Relaxed structures: TiTa3C2

In TiTa3C2, every Ta atom was replaced by V or Nb. Each began in the structure of TiTa3C2, and the atoms and the lattice relaxed within its symmetry.

TiTa3C2 (P3m1), relaxed in LDA (VASP):
{"group": "P3m1", "cell": {"a": 3.063, "c": 9.738}, "sites": [["C", "1a", 0, 0, 0.0035], ["C", "1a", 0, 0, 0.499], ["Ta", "1b", "1/3", "2/3", 0.627], ["Ta", "1c", "2/3", "1/3", 0.3701], ["Ta", "1c", "2/3", "1/3", 0.8765], ["Ti", "1b", "1/3", "2/3", 0.1239]]}

TiTa3C2 (P3m1), relaxed in mBEEF (VASP):
{"group": "P3m1", "cell": {"a": 3.074, "c": 9.772}, "sites": [["C", "1a", 0, 0, 0.0016], ["C", "1a", 0, 0, 0.4998], ["Ta", "1b", "1/3", "2/3", 0.6271], ["Ta", "1c", "2/3", "1/3", 0.3717], ["Ta", "1c", "2/3", "1/3", 0.8755], ["Ti", "1b", "1/3", "2/3", 0.1244]]}

TiTa3C2 (P3m1), relaxed in HSE06 (our DFT code):
{"group": "P3m1", "cell": {"a": 3.086, "c": 9.845}, "sites": [["C", "1a", 0, 0, 0.0029], ["C", "1a", 0, 0, 0.4995], ["Ta", "1b", "1/3", "2/3", 0.6268], ["Ta", "1c", "2/3", "1/3", 0.3713], ["Ta", "1c", "2/3", "1/3", 0.8763], ["Ti", "1b", "1/3", "2/3", 0.1232]]}

TiTa3C2 (P3m1), relaxed in HISS (our DFT code):
{"group": "P3m1", "cell": {"a": 3.077, "c": 9.819}, "sites": [["C", "1a", 0, 0, 0.0031], ["C", "1a", 0, 0, 0.4994], ["Ta", "1b", "1/3", "2/3", 0.6268], ["Ta", "1c", "2/3", "1/3", 0.3712], ["Ta", "1c", "2/3", "1/3", 0.8761], ["Ti", "1b", "1/3", "2/3", 0.1233]]}

TiV3C2 (P3m1), relaxed in PBEsol (our DFT code):
{"group": "P3m1", "cell": {"a": 2.894, "c": 9.138}, "sites": [["C", "1a", 0, 0, 0.5042], ["C", "1a", 0, 0, 0.9902], ["Ti", "1b", "1/3", "2/3", 0.1281], ["V", "1b", "1/3", "2/3", 0.6268], ["V", "1c", "2/3", "1/3", 0.381], ["V", "1c", "2/3", "1/3", 0.8696]]}

TiV3C2 (P3m1), relaxed in LDA (VASP):
{"group": "P3m1", "cell": {"a": 2.874, "c": 9.056}, "sites": [["C", "1a", 0, 0, 0.504], ["C", "1a", 0, 0, 0.9904], ["Ti", "1b", "1/3", "2/3", 0.129], ["V", "1b", "1/3", "2/3", 0.6272], ["V", "1c", "2/3", "1/3", 0.3802], ["V", "1c", "2/3", "1/3", 0.8691]]}

TiV3C2 (P3m1), relaxed in mBEEF (VASP):
{"group": "P3m1", "cell": {"a": 2.904, "c": 9.159}, "sites": [["C", "1a", 0, 0, 0.5044], ["C", "1a", 0, 0, 0.9906], ["Ti", "1b", "1/3", "2/3", 0.129], ["V", "1b", "1/3", "2/3", 0.6297], ["V", "1c", "2/3", "1/3", 0.3782], ["V", "1c", "2/3", "1/3", 0.868]]}

TiV3C2 (P3m1), relaxed in HSE06 (our DFT code):
{"group": "P3m1", "cell": {"a": 2.89, "c": 9.131}, "sites": [["C", "1a", 0, 0, 0.5045], ["C", "1a", 0, 0, 0.9889], ["Ti", "1b", "1/3", "2/3", 0.1293], ["V", "1b", "1/3", "2/3", 0.6281], ["V", "1c", "2/3", "1/3", 0.3801], ["V", "1c", "2/3", "1/3", 0.8691]]}

TiV3C2 (P3m1), relaxed in HISS (our DFT code):
{"group": "P3m1", "cell": {"a": 2.877, "c": 9.083}, "sites": [["C", "1a", 0, 0, 0.5047], ["C", "1a", 0, 0, 0.9882], ["Ti", "1b", "1/3", "2/3", 0.13], ["V", "1b", "1/3", "2/3", 0.629], ["V", "1c", "2/3", "1/3", 0.3796], ["V", "1c", "2/3", "1/3", 0.8685]]}

TiNb3C2 (P3m1), relaxed in r2SCAN (our DFT code):
{"group": "P3m1", "cell": {"a": 3.113, "c": 9.901}, "sites": [["C", "1a", 0, 0, 0.0032], ["C", "1a", 0, 0, 0.499], ["Nb", "1b", "1/3", "2/3", 0.6253], ["Nb", "1c", "2/3", "1/3", 0.3719], ["Nb", "1c", "2/3", "1/3", 0.8775], ["Ti", "1b", "1/3", "2/3", 0.1231]]}

TiNb3C2 (P3m1), relaxed in PBEsol (our DFT code):
{"group": "P3m1", "cell": {"a": 3.089, "c": 9.825}, "sites": [["C", "1a", 0, 0, 0.0039], ["C", "1a", 0, 0, 0.4987], ["Nb", "1b", "1/3", "2/3", 0.6248], ["Nb", "1c", "2/3", "1/3", 0.3721], ["Nb", "1c", "2/3", "1/3", 0.8775], ["Ti", "1b", "1/3", "2/3", 0.123]]}

TiNb3C2 (P3m1), relaxed in LDA (VASP):
{"group": "P3m1", "cell": {"a": 3.071, "c": 9.755}, "sites": [["C", "1a", 0, 0, 0.0044], ["C", "1a", 0, 0, 0.4984], ["Nb", "1b", "1/3", "2/3", 0.625], ["Nb", "1c", "2/3", "1/3", 0.3712], ["Nb", "1c", "2/3", "1/3", 0.8774], ["Ti", "1b", "1/3", "2/3", 0.1236]]}

TiNb3C2 (P3m1), relaxed in mBEEF (VASP):
{"group": "P3m1", "cell": {"a": 3.096, "c": 9.834}, "sites": [["C", "1a", 0, 0, 0.0028], ["C", "1a", 0, 0, 0.4989], ["Nb", "1b", "1/3", "2/3", 0.6248], ["Nb", "1c", "2/3", "1/3", 0.3722], ["Nb", "1c", "2/3", "1/3", 0.8774], ["Ti", "1b", "1/3", "2/3", 0.1239]]}

TiNb3C2 (P3m1), relaxed in HSE06 (our DFT code):
{"group": "P3m1", "cell": {"a": 3.093, "c": 9.87}, "sites": [["C", "1a", 0, 0, 0.0034], ["C", "1a", 0, 0, 0.4992], ["Nb", "1b", "1/3", "2/3", 0.6251], ["Nb", "1c", "2/3", "1/3", 0.3723], ["Nb", "1c", "2/3", "1/3", 0.8774], ["Ti", "1b", "1/3", "2/3", 0.1227]]}

TiNb3C2 (P3m1), relaxed in HISS (our DFT code):
{"group": "P3m1", "cell": {"a": 3.085, "c": 9.854}, "sites": [["C", "1a", 0, 0, 0.0034], ["C", "1a", 0, 0, 0.4992], ["Nb", "1b", "1/3", "2/3", 0.6251], ["Nb", "1c", "2/3", "1/3", 0.3723], ["Nb", "1c", "2/3", "1/3", 0.8774], ["Ti", "1b", "1/3", "2/3", 0.1226]]}

TiV3C2 (P3m1), held on the lattice of TiTa3C2, spin-polarized, relaxed in r2SCAN (our DFT code):
{"group": "P3m1", "cell": {"a": 3.095, "c": 9.855}, "sites": [["C", "1a", 0, 0, 0.5092], ["C", "1a", 0, 0, 0.9864], ["Ti", "1b", "1/3", "2/3", 0.1102], ["V", "1b", "1/3", "2/3", 0.6195], ["V", "1c", "2/3", "1/3", 0.3985], ["V", "1c", "2/3", "1/3", 0.8762]]}

TiV3C2 (P3m1), held on the lattice of TiTa3C2, spin-polarized, relaxed in PBEsol (our DFT code):
{"group": "P3m1", "cell": {"a": 3.077, "c": 9.797}, "sites": [["C", "1a", 0, 0, 0.5082], ["C", "1a", 0, 0, 0.9866], ["Ti", "1b", "1/3", "2/3", 0.1099], ["V", "1b", "1/3", "2/3", 0.6166], ["V", "1c", "2/3", "1/3", 0.4017], ["V", "1c", "2/3", "1/3", 0.877]]}

TiV3C2 (P3m1), held on the lattice of TiTa3C2, spin-polarized, relaxed in LDA (VASP) (doubtful):
{"group": "P3m1", "cell": {"a": 3.063, "c": 9.739}, "sites": [["C", "1a", 0, 0, 0.5086], ["C", "1a", 0, 0, 0.9861], ["Ti", "1b", "1/3", "2/3", 0.109], ["V", "1b", "1/3", "2/3", 0.6161], ["V", "1c", "2/3", "1/3", 0.4033], ["V", "1c", "2/3", "1/3", 0.8768]]}

TiV3C2 (P3m1), held on the lattice of TiTa3C2, spin-polarized, relaxed in mBEEF (VASP):
{"group": "P3m1", "cell": {"a": 3.074, "c": 9.772}, "sites": [["C", "1a", 0, 0, 0.5104], ["C", "1a", 0, 0, 0.9861], ["Ti", "1b", "1/3", "2/3", 0.1111], ["V", "1b", "1/3", "2/3", 0.6237], ["V", "1c", "2/3", "1/3", 0.3968], ["V", "1c", "2/3", "1/3", 0.8719]]}
